Crystal record: RbZnCl3 (P63/mmc)

RbZnCl3 was modelled from RbNiCl3 (P63/mmc) by replacing Ni by Zn.

The geometry is from PBEsol (VASP, 450 eV cutoff) under symmetry constraints. Single-point runs followed with the hybrid HSE06 (Quantum ESPRESSO). Values from the machine-learned potential MACE-MPA-0+D3(BJ) follow a separate relaxation.

Computing times, on virtual CPUs of a shared Intel Xeon server
Method | k-points | One run
PBEsol (VASP) | 4×4×4 | not given
HSE06 (Quantum ESPRESSO) | 2×2×2 | 3.5 min on 8 CPUs
MACE-MPA-0+D3(BJ) | n/a | under 1 s on 1 CPU
One run is the wall time to compute the 10-atom cell from scratch, at fixed geometry with those k-points, plus any analysis of its bands, orbitals and charges, which differs between methods.

The crystal is hexagonal (P63/mmc). Its primitive cell in fractional coordinates:
a, b, c = 6.964, 6.964, 5.982 Å; α, β, γ = 90°, 90°, 120°
Cl 0.8394 0.6789 0.75
Cl 0.1606 0.8394 0.25
Cl 0.6789 0.8394 0.25
Cl 0.3211 0.1606 0.75
Cl 0.1606 0.3211 0.25
Cl 0.8394 0.1606 0.75
Zn 0 0 0.5
Zn 0 0 0
Rb 0.6667 0.3333 0.25
Rb 0.3333 0.6667 0.75

At 0 K, PBEsol finds almost no stiffness against one strain.

Band gap (eV): PBEsol gives 4.09, HSE06 gives 5.58
Formation energy (eV/atom): PBEsol gives −1.516, MACE-MPA-0+D3(BJ) gives −1.689
Volume per atom (Å³): PBEsol gives 25.13, MACE-MPA-0+D3(BJ) gives 25.57
Bulk modulus (GPa): MACE-MPA-0+D3(BJ) gives 21
Harmonic-mean electron mass (m_e): PBEsol gives 0.376
Mean electronic permittivity: PBEsol gives 3.08
Shear modulus (GPa): MACE-MPA-0+D3(BJ) gives 7

In PBEsol the gap is direct; the valence edge is mainly Cl p; the conduction edge is mainly Zn s and Cl s.